Relaxed structures: TaCo6Ge6

Films of TaCo6Ge6 with (10-11) faces were cut to different thicknesses. Each has the bulk's composition, and bare surfaces. Indices refer to the conventional cell of the ordered crystal (P6/mmm). The in-plane lattice was held at the bulk's, and all atoms relaxed.

TaCo6Ge6 (P6/mmm), relaxed in r2SCAN:
{"group": "P6/mmm", "cell": {"a": 4.972, "c": 7.659}, "sites": [["Co", "6i", 0, 0.5, 0.2491], ["Ge", "2c", "1/3", "2/3", 0], ["Ge", "2d", "1/3", "2/3", 0.5], ["Ge", "2e", 0, 0, 0.3353], ["Ta", "1a", 0, 0, 0]]}

The (10-11) surface of TaCo6Ge6 (P6/mmm), 3.7 Å film, relaxed in r2SCAN:
13
Lattice="4.9721 0 0 -2.4861 8.7866 0 0 0 15.5099" pbc="T T F"
Ge 2.486 3.789 5.821
Co 0 3.272 6.313
Ge 0 1.089 6.665
Ge 0 6.432 7.242
Ta 2.486 2.097 7.755
Co 1.315 4.605 7.758
Co 3.657 4.605 7.758
Co -1.171 8.376 7.752
Co 1.171 8.376 7.752
Ge 2.486 6.548 8.268
Ge 0 3.105 8.845
Co 0 0.922 9.197
Ge 2.486 0.404 9.689

The (10-11) surface of TaCo6Ge6 (P6/mmm), 3.7 Å film, relaxed in PBEsol:
13
Lattice="4.9516 0 0 -2.4758 8.7782 0 0 0 15.5099" pbc="T T F"
Ge 2.476 3.806 5.841
Co 0 3.295 6.344
Ge 0 1.104 6.641
Ge 0 6.412 7.233
Co -1.162 8.367 7.712
Co 1.162 8.367 7.712
Ta 2.476 2.095 7.755
Co 1.314 4.6 7.798
Co 3.638 4.6 7.798
Ge 2.476 6.556 8.277
Ge 0 3.085 8.869
Co 0 0.894 9.166
Ge 2.476 0.383 9.669

The (10-11) surface of TaCo6Ge6 (P6/mmm), 7.5 Å film, relaxed in r2SCAN:
26
Lattice="4.9721 0 0 -2.4861 8.7866 0 0 0 19.2516" pbc="T T F"
Ge 0 1.323 6.477
Ge 2.486 4.266 6.516
Co 0 3.648 6.807
Ge 0 6.105 6.855
Co -1.128 8.326 7.037
Co 1.128 8.326 7.037
Ta 2.486 2.015 7.802
Ge 2.486 6.765 8.098
Co -1.226 4.765 8.665
Co 1.226 4.765 8.665
Co 0 0.339 8.867
Ge 0 2.733 8.96
Ge 0 8.653 9.167
Ge 0 6.424 10.084
Ge 2.486 3.557 10.291
Co 2.486 5.951 10.384
Co 1.261 1.525 10.587
Co 3.712 1.525 10.587
Ge 2.486 8.312 11.153
Ta 0 4.276 11.449
Co -1.128 6.751 12.215
Co 1.128 6.751 12.215
Ge 2.486 0.185 12.397
Co 2.486 2.642 12.445
Ge 0 2.024 12.736
Ge 2.486 4.967 12.775

The (10-11) surface of TaCo6Ge6 (P6/mmm), 7.5 Å film, relaxed in PBEsol:
26
Lattice="4.9516 0 0 -2.4758 8.7782 0 0 0 19.2516" pbc="T T F"
Ge 0 1.347 6.473
Ge 2.476 4.28 6.529
Co 0 3.663 6.817
Ge 0 6.122 6.874
Co -1.13 8.329 7.038
Co 1.13 8.329 7.038
Ta 2.476 2.012 7.805
Ge 2.476 6.772 8.126
Co -1.222 4.765 8.676
Co 1.222 4.765 8.676
Co 0 0.353 8.855
Ge 0 2.74 8.962
Ge 0 8.643 9.168
Ge 0 6.419 10.083
Ge 2.476 3.544 10.29
Co 2.476 5.931 10.397
Co 1.254 1.519 10.576
Co 3.698 1.519 10.576
Ge 2.476 8.291 11.126
Ta 0 4.273 11.446
Co -1.13 6.733 12.214
Co 1.13 6.733 12.214
Ge 2.476 0.162 12.377
Co 2.476 2.622 12.434
Ge 0 2.004 12.723
Ge 2.476 4.937 12.778

The (10-11) surface of TaCo6Ge6 (P6/mmm), 11.2 Å film, relaxed in r2SCAN:
39
Lattice="4.9721 0 0 -2.4861 8.7866 0 0 0 22.9934" pbc="T T F"
Ge 0 1.319 6.413
Ge 2.486 4.244 6.534
Co 0 3.649 6.808
Ge 0 6.088 6.882
Co -1.124 8.308 7.007
Co 1.124 8.308 7.007
Ta 2.486 1.99 7.807
Ge 2.486 6.763 8.118
Co 0 0.421 8.746
Co -1.23 4.785 8.678
Co 1.23 4.785 8.678
Ge 0 2.764 8.953
Ge 0 8.603 9.125
Ge 0 6.401 10.201
Ge 2.486 3.514 10.282
Co 2.486 5.9 10.487
Co 1.247 1.505 10.56
Co 3.725 1.505 10.56
Ge 2.486 8.229 10.87
Ta 0 4.194 11.497
Ge 2.486 0.159 12.124
Co -1.247 6.882 12.433
Co 1.247 6.882 12.433
Co 2.486 2.487 12.506
Ge 2.486 4.873 12.711
Ge 0 1.986 12.792
Ge 2.486 8.571 13.868
Ge 0 5.623 14.04
Co 0 7.966 14.247
Co 1.23 3.602 14.316
Co 3.742 3.602 14.316
Ge 2.486 1.624 14.875
Ta 2.486 6.397 15.187
Co 1.124 0.079 15.986
Co 3.849 0.079 15.986
Ge 0 2.299 16.111
Co 0 4.738 16.186
Ge 2.486 4.143 16.459
Ge 0 7.068 16.581

The (10-11) surface of TaCo6Ge6 (P6/mmm), 11.2 Å film, relaxed in PBEsol:
39
Lattice="4.9516 0 0 -2.4758 8.7782 0 0 0 22.9934" pbc="T T F"
Ge 0 1.356 6.422
Ge 2.476 4.278 6.561
Co 0 3.675 6.826
Ge 0 6.119 6.907
Co -1.127 8.32 7.019
Co 1.127 8.32 7.019
Ta 2.476 1.995 7.808
Ge 2.476 6.781 8.157
Co 0 0.448 8.745
Co -1.225 4.796 8.695
Co 1.225 4.796 8.695
Ge 0 2.781 8.963
Ge 0 8.607 9.135
Ge 0 6.404 10.209
Ge 2.476 3.515 10.282
Co 2.476 5.897 10.499
Co 1.241 1.507 10.561
Co 3.711 1.507 10.561
Ge 2.476 8.223 10.866
Ta 0 4.19 11.497
Ge 2.476 0.156 12.127
Co -1.241 6.872 12.432
Co 1.241 6.872 12.432
Co 2.476 2.482 12.494
Ge 2.476 4.865 12.711
Ge 0 1.975 12.784
Ge 2.476 8.551 13.858
Ge 0 5.598 14.03
Co 0 7.931 14.248
Co 1.225 3.583 14.298
Co 3.727 3.583 14.298
Ge 2.476 1.598 14.836
Ta 2.476 6.384 15.185
Co 1.127 0.059 15.975
Co 3.825 0.059 15.975
Ge 0 2.26 16.087
Co 0 4.704 16.167
Ge 2.476 4.101 16.433
Ge 0 7.023 16.571
